Relaxed structures: HfTaNb2N4

Hydrostatic pressure was applied to HfTaNb2N4. The atoms and the lattice relaxed at each pressure.

HfTaNb2N4 (P2/m), unstable to distortion according to a learned potential, relaxed in LDA (Quantum ESPRESSO):
{"group": "P2/m", "cell": {"a": 5.359, "b": 3.107, "c": 5.361, "beta": 109.59}, "sites": [["Hf", "1c", 0, 0, 0.5], ["N", "2m", 0.2551, 0, 0.2564], ["N", "2n", 0.251, 0.5, 0.7446], ["Nb", "1b", 0, 0.5, 0], ["Nb", "1d", 0.5, 0, 0], ["Ta", "1h", 0.5, 0.5, 0.5]]}

HfTaNb2N4 (P2/m), unstable to distortion according to a learned potential, relaxed in PBEsol (VASP):
{"group": "P2/m", "cell": {"a": 5.39, "b": 3.125, "c": 5.393, "beta": 109.57}, "sites": [["Hf", "1c", 0, 0, 0.5], ["N", "2m", 0.2547, 0, 0.2565], ["N", "2n", 0.2503, 0.5, 0.7441], ["Nb", "1b", 0, 0.5, 0], ["Nb", "1d", 0.5, 0, 0], ["Ta", "1h", 0.5, 0.5, 0.5]]}

HfTaNb2N4 (P2/m), unstable to distortion according to a learned potential, relaxed in SCAN (VASP):
{"group": "P2/m", "cell": {"a": 5.403, "b": 3.134, "c": 5.427, "beta": 109.54}, "sites": [["Hf", "1c", 0, 0, 0.5], ["N", "2m", 0.2559, 0, 0.2611], ["N", "2n", 0.2486, 0.5, 0.7394], ["Nb", "1b", 0, 0.5, 0], ["Nb", "1d", 0.5, 0, 0], ["Ta", "1h", 0.5, 0.5, 0.5]]}

HfTaNb2N4 (P2/m), at 2.5 GPa, relaxed in LDA (Quantum ESPRESSO):
{"group": "P2/m", "cell": {"a": 5.346, "b": 3.1, "c": 5.348, "beta": 109.58}, "sites": [["Hf", "1c", 0, 0, 0.5], ["N", "2m", 0.255, 0, 0.2563], ["N", "2n", 0.251, 0.5, 0.7447], ["Nb", "1b", 0, 0.5, 0], ["Nb", "1d", 0.5, 0, 0], ["Ta", "1h", 0.5, 0.5, 0.5]]}

HfTaNb2N4 (P2/m), at 2.5 GPa, relaxed in SCAN (VASP):
{"group": "P2/m", "cell": {"a": 5.389, "b": 3.126, "c": 5.412, "beta": 109.55}, "sites": [["Hf", "1c", 0, 0, 0.5], ["N", "2m", 0.2557, 0, 0.2607], ["N", "2n", 0.2487, 0.5, 0.7397], ["Nb", "1b", 0, 0.5, 0], ["Nb", "1d", 0.5, 0, 0], ["Ta", "1h", 0.5, 0.5, 0.5]]}

HfTaNb2N4 (P2/m), at 2.5 GPa, relaxed in PBEsol (SIESTA):
{"group": "P2/m", "cell": {"a": 5.389, "b": 3.125, "c": 5.393, "beta": 109.56}, "sites": [["Hf", "1c", 0, 0, 0.5], ["N", "2m", 0.2555, 0, 0.2575], ["N", "2n", 0.2508, 0.5, 0.7436], ["Nb", "1b", 0, 0.5, 0], ["Nb", "1d", 0.5, 0, 0], ["Ta", "1h", 0.5, 0.5, 0.5]]}

HfTaNb2N4 (P2/m), at 5 GPa, relaxed in LDA (Quantum ESPRESSO):
{"group": "P2/m", "cell": {"a": 5.334, "b": 3.093, "c": 5.336, "beta": 109.58}, "sites": [["Hf", "1c", 0, 0, 0.5], ["N", "2m", 0.2549, 0, 0.2561], ["N", "2n", 0.251, 0.5, 0.7449], ["Nb", "1b", 0, 0.5, 0], ["Nb", "1d", 0.5, 0, 0], ["Ta", "1h", 0.5, 0.5, 0.5]]}

HfTaNb2N4 (P2/m), at 5 GPa, relaxed in SCAN (VASP):
{"group": "P2/m", "cell": {"a": 5.376, "b": 3.119, "c": 5.398, "beta": 109.56}, "sites": [["Hf", "1c", 0, 0, 0.5], ["N", "2m", 0.2555, 0, 0.2604], ["N", "2n", 0.2488, 0.5, 0.7401], ["Nb", "1b", 0, 0.5, 0], ["Nb", "1d", 0.5, 0, 0], ["Ta", "1h", 0.5, 0.5, 0.5]]}

HfTaNb2N4 (P2/m), at 5 GPa, relaxed in PBEsol (SIESTA):
{"group": "P2/m", "cell": {"a": 5.376, "b": 3.117, "c": 5.381, "beta": 109.55}, "sites": [["Hf", "1c", 0, 0, 0.5], ["N", "2m", 0.2555, 0, 0.2573], ["N", "2n", 0.2508, 0.5, 0.7438], ["Nb", "1b", 0, 0.5, 0], ["Nb", "1d", 0.5, 0, 0], ["Ta", "1h", 0.5, 0.5, 0.5]]}

HfTaNb2N4 (P2/m), at 10 GPa, relaxed in LDA (Quantum ESPRESSO):
{"group": "P2/m", "cell": {"a": 5.31, "b": 3.08, "c": 5.312, "beta": 109.59}, "sites": [["Hf", "1c", 0, 0, 0.5], ["N", "2m", 0.2548, 0, 0.2558], ["N", "2n", 0.2511, 0.5, 0.7452], ["Nb", "1b", 0, 0.5, 0], ["Nb", "1d", 0.5, 0, 0], ["Ta", "1h", 0.5, 0.5, 0.5]]}

HfTaNb2N4 (P2/m), at 10 GPa, relaxed in PBEsol (VASP):
{"group": "P2/m", "cell": {"a": 5.339, "b": 3.096, "c": 5.34, "beta": 109.58}, "sites": [["Hf", "1c", 0, 0, 0.5], ["N", "2m", 0.2542, 0, 0.2557], ["N", "2n", 0.2505, 0.5, 0.7449], ["Nb", "1b", 0, 0.5, 0], ["Nb", "1d", 0.5, 0, 0], ["Ta", "1h", 0.5, 0.5, 0.5]]}

HfTaNb2N4 (P2/m), at 10 GPa, relaxed in SCAN (VASP):
{"group": "P2/m", "cell": {"a": 5.351, "b": 3.105, "c": 5.37, "beta": 109.57}, "sites": [["Hf", "1c", 0, 0, 0.5], ["N", "2m", 0.2552, 0, 0.2597], ["N", "2n", 0.2489, 0.5, 0.7407], ["Nb", "1b", 0, 0.5, 0], ["Nb", "1d", 0.5, 0, 0], ["Ta", "1h", 0.5, 0.5, 0.5]]}
